Relaxed structures: NbN

The crystal structure of NbN was changed from P63/mmc to rocksalt or zinc blende. The composition was held, and the atoms and the lattice relaxed within each structure's symmetry.

NbN (Fm-3m), unstable to distortion according to a learned potential, relaxed in PBEsol (VASP):
{"group": "Fm-3m", "cell": {"a": 4.378}, "sites": [["N", "4b", 0, 0, 0.5], ["Nb", "4a", 0, 0, 0]]}

NbN (F-43m), relaxed in PBEsol (VASP):
{"group": "F-43m", "cell": {"a": 4.719}, "sites": [["N", "4d", 0.25, 0.25, 0.75], ["Nb", "4a", 0, 0, 0]]}
